Ca4Po3Te (Pm-3m)

This crystal was modelled from CaPo (Fm-3m) by replacing 25% of the Po by Te in an ordered pattern.

Structure relaxed by HSE06 in the program VASP. Relaxed separately: r2SCAN (VASP), the machine-learned potential PET-MAD-S 1.6 and PBEsol (VASP).

Computing times, on virtual CPUs of a shared AMD EPYC server
Method | k-points | One run
HSE06 (VASP) | 2×2×2 | 6.4 min on 2 CPUs
PBEsol (VASP) | 4×4×4 | 74 s on 1 CPU
r2SCAN (VASP) | 4×4×4 | 3.8 min on 1 CPU
PET-MAD-S 1.6 | n/a | under 1 s on 1 CPU
One run is the wall time to compute the 8-atom cell from scratch, at fixed geometry with those k-points, plus any analysis of its bands, orbitals and charges, which differs between methods. Semilocal runs correct the energies, forces and stresses of HSE06 (VASP) for a coarse k-mesh, and a single run's time leaves them out.

Spin-orbit coupling is left out of the properties listed below, though the crystal holds Te. Spin-orbit coupling splits the 6p bands of Po by 2 eV or more, so the gaps, masses and densities of states of a method without it are rough. The HSE06 k-mesh is coarse, which can put its gap about 0.1 eV off.

The crystal is cubic (Pm-3m). Its primitive cell in extended XYZ format, in Å:
8
Lattice="0 -6.5014 0 -6.5014 0 0 0 0 -6.5014" pbc="T T T"
Ca 0 0 0
Ca -3.251 0 -3.251
Ca 0 -3.251 -3.251
Ca -3.251 -3.251 0
Te -3.251 -3.251 -3.251
Po 0 -3.251 0
Po -3.251 0 0
Po 0 0 -3.251

Property | HSE06 | r2SCAN | PET-MAD-S 1.6 | PBEsol
Band gap (eV) | 2.18 | 1.85 | n/a | 1.25
Formation energy (eV/atom) | −1.646 | −1.709 | −1.701 | −1.445
Volume per atom (Å³) | 34.35 | 34.41 | 34.07 | 33.03
Bulk modulus (GPa) | 39 | 36 | 39 | 37
Harmonic-mean electron mass (m_e) | n/a | 0.360 | n/a | 0.331
Harmonic-mean hole mass (m_e) | n/a | 0.28 | n/a | 0.23
Shear modulus (GPa) | 23 | 24 | 26 | 23

In HSE06 the gap is direct in this ordered cell; the valence edge is mainly Po p and Te p; the conduction edge is mainly Ca d.

At 0 K, PBEsol finds no imaginary vibration at the zone centre. Its HSE06 energy of mixing from CaPo and CaTe in the Fm-3m structure is +4 meV/atom.